Relaxed structures: RbNbO3

A uniaxial stress strained RbNbO3 along [001]. Positive strain is tensile. The atoms and the rest of the lattice relaxed, so that the only stress is the imposed one.

RbNbO3 (Amm2), relaxed in rev-vdW-DF2 (CP2K):
{"group": "Amm2", "cell": {"a": 4.009, "b": 5.889, "c": 5.928}, "sites": [["Nb", "2b", 0.5, 0, 0.362], ["O", "2a", 0, 0, 0.407], ["O", "4e", 0.5, 0.2404, 0.1561], ["Rb", "2a", 0, 0, 0.8834]]}

RbNbO3 (Amm2), -2.4% uniaxial strain along [001], relaxed in PBEsol (VASP) (doubtful):
{"group": "Amm2", "cell": {"a": 4.009, "b": 5.792, "c": 5.681}, "sites": [["Nb", "2b", 0.5, 0, 0.3705], ["O", "2a", 0, 0, 0.4013], ["O", "4e", 0.5, 0.2451, 0.153], ["Rb", "2a", 0, 0, 0.8868]]}

RbNbO3 (Amm2), -2.4% uniaxial strain along [001], relaxed in rev-vdW-DF2 (CP2K):
{"group": "Amm2", "cell": {"a": 4.038, "b": 5.871, "c": 5.789}, "sites": [["Nb", "2b", 0.5, 0, 0.3667], ["O", "2a", 0, 0, 0.4029], ["O", "4e", 0.5, 0.2432, 0.1545], ["Rb", "2a", 0, 0, 0.8859]]}

RbNbO3 (Amm2), -1.2% uniaxial strain along [001], relaxed in PBEsol (VASP) (doubtful):
{"group": "Amm2", "cell": {"a": 3.997, "b": 5.79, "c": 5.751}, "sites": [["Nb", "2b", 0.5, 0, 0.3681], ["O", "2a", 0, 0, 0.4028], ["O", "4e", 0.5, 0.2441, 0.1539], ["Rb", "2a", 0, 0, 0.8859]]}

RbNbO3 (Amm2), -1.2% uniaxial strain along [001], relaxed in rev-vdW-DF2 (CP2K):
{"group": "Amm2", "cell": {"a": 4.024, "b": 5.879, "c": 5.86}, "sites": [["Nb", "2b", 0.5, 0, 0.3643], ["O", "2a", 0, 0, 0.4047], ["O", "4e", 0.5, 0.2418, 0.1554], ["Rb", "2a", 0, 0, 0.8847]]}

RbNbO3 (Amm2), +1.2% uniaxial strain along [001], relaxed in PBEsol (VASP) (doubtful):
{"group": "Amm2", "cell": {"a": 3.971, "b": 5.801, "c": 5.89}, "sites": [["Nb", "2b", 0.5, 0, 0.3635], ["O", "2a", 0, 0, 0.4061], ["O", "4e", 0.5, 0.2419, 0.1557], ["Rb", "2a", 0, 0, 0.8837]]}

RbNbO3 (Amm2), +1.2% uniaxial strain along [001], relaxed in rev-vdW-DF2 (CP2K):
{"group": "Amm2", "cell": {"a": 3.992, "b": 5.908, "c": 6.003}, "sites": [["Nb", "2b", 0.5, 0, 0.3596], ["O", "2a", 0, 0, 0.4094], ["O", "4e", 0.5, 0.2388, 0.1568], ["Rb", "2a", 0, 0, 0.882]]}

RbNbO3 (Amm2), +2.4% uniaxial strain along [001], relaxed in PBEsol (VASP) (doubtful):
{"group": "Amm2", "cell": {"a": 3.957, "b": 5.811, "c": 5.96}, "sites": [["Nb", "2b", 0.5, 0, 0.3612], ["O", "2a", 0, 0, 0.4077], ["O", "4e", 0.5, 0.2407, 0.1566], ["Rb", "2a", 0, 0, 0.8825]]}

RbNbO3 (Amm2), +2.4% uniaxial strain along [001], relaxed in rev-vdW-DF2 (CP2K):
{"group": "Amm2", "cell": {"a": 3.976, "b": 5.928, "c": 6.074}, "sites": [["Nb", "2b", 0.5, 0, 0.3574], ["O", "2a", 0, 0, 0.411], ["O", "4e", 0.5, 0.2374, 0.1577], ["Rb", "2a", 0, 0, 0.8808]]}

RbNbO3 (Amm2), +2.4% uniaxial strain along [001], other dimensions held, relaxed in PBEsol (VASP) (doubtful):
{"group": "Amm2", "cell": {"a": 3.985, "b": 5.793, "c": 5.96}, "sites": [["Nb", "2b", 0.5, 0, 0.3619], ["O", "2a", 0, 0, 0.4058], ["O", "4e", 0.5, 0.2413, 0.157], ["Rb", "2a", 0, 0, 0.8828]]}

RbNbO3 (Amm2), +2.4% uniaxial strain along [001], other dimensions held, relaxed in rev-vdW-DF2 (CP2K):
{"group": "Amm2", "cell": {"a": 4.008, "b": 5.892, "c": 6.074}, "sites": [["Nb", "2b", 0.5, 0, 0.3584], ["O", "2a", 0, 0, 0.4089], ["O", "4e", 0.5, 0.2385, 0.1579], ["Rb", "2a", 0, 0, 0.8815]]}
